Relaxed structures: Li4H3O3Br

In Li4H3O3Br, every Br atom was replaced by Cl or I. Each began in the structure of Li4H3O3Br, and the atoms and the lattice relaxed within its symmetry.

Li4H3O3Br (P21/m), relaxed in PW91 (SIESTA):
{"group": "P2_1/m", "cell": {"a": 5.491, "b": 7.656, "c": 6.538, "beta": 92.78}, "sites": [["Br", "2e", 0.1444, 0.25, 0.3301], ["H", "2e", 0.1643, 0.75, 0.3703], ["H", "4f", 0.1951, 0.532, 0.7742], ["Li", "2e", 0.0705, 0.25, 0.9169], ["Li", "2e", 0.3999, 0.25, 0.6795], ["Li", "4f", 0.3477, 0.5201, 0.137], ["O", "2e", 0.2476, 0.75, 0.2397], ["O", "4f", 0.2923, 0.0562, 0.8519]]}

Li4H3O3Cl (P21/m), relaxed in PW91 (SIESTA):
{"group": "P2_1/m", "cell": {"a": 5.419, "b": 7.473, "c": 6.273, "beta": 93.07}, "sites": [["Cl", "2e", 0.1537, 0.25, 0.3184], ["H", "2e", 0.1641, 0.75, 0.3895], ["H", "4f", 0.1843, 0.5395, 0.7677], ["Li", "2e", 0.0644, 0.25, 0.9174], ["Li", "2e", 0.389, 0.25, 0.6624], ["Li", "4f", 0.3501, 0.5142, 0.1471], ["O", "2e", 0.2525, 0.75, 0.2561], ["O", "4f", 0.2864, 0.0509, 0.8451]]}

Li4H3O3I (P21/m), relaxed in PW91 (SIESTA):
{"group": "P2_1/m", "cell": {"a": 5.574, "b": 7.911, "c": 6.946, "beta": 92.6}, "sites": [["H", "2e", 0.165, 0.75, 0.3423], ["H", "4f", 0.2085, 0.5218, 0.7829], ["I", "2e", 0.1365, 0.25, 0.3446], ["Li", "2e", 0.0787, 0.25, 0.9192], ["Li", "2e", 0.4127, 0.25, 0.7031], ["Li", "4f", 0.3443, 0.5274, 0.1231], ["O", "2e", 0.2416, 0.75, 0.2166], ["O", "4f", 0.2995, 0.0625, 0.8614]]}

Li4H3O3I (P21/m), held on the lattice of Li4H3O3Br, relaxed in PBE (VASP):
{"group": "P2_1/m", "cell": {"a": 5.457, "b": 7.631, "c": 6.547, "beta": 93.72}, "sites": [["H", "2e", 0.1654, 0.75, 0.3593], ["H", "4f", 0.2068, 0.5271, 0.7654], ["I", "2e", 0.1467, 0.25, 0.3413], ["Li", "2e", 0.0848, 0.25, 0.9107], ["Li", "2e", 0.4171, 0.25, 0.6973], ["Li", "4f", 0.3441, 0.5284, 0.1234], ["O", "2e", 0.2375, 0.75, 0.2265], ["O", "4f", 0.3005, 0.0572, 0.8506]]}

Li4H3O3I (P21/m), held on the lattice of Li4H3O3Br, relaxed in PW91 (SIESTA):
{"group": "P2_1/m", "cell": {"a": 5.489, "b": 7.653, "c": 6.545, "beta": 92.87}, "sites": [["H", "2e", 0.1617, 0.75, 0.3632], ["H", "4f", 0.2088, 0.529, 0.7669], ["I", "2e", 0.1276, 0.25, 0.3413], ["Li", "2e", 0.0815, 0.25, 0.9074], ["Li", "2e", 0.4189, 0.25, 0.6876], ["Li", "4f", 0.3418, 0.5267, 0.126], ["O", "2e", 0.2386, 0.75, 0.2297], ["O", "4f", 0.3024, 0.0579, 0.8496]]}
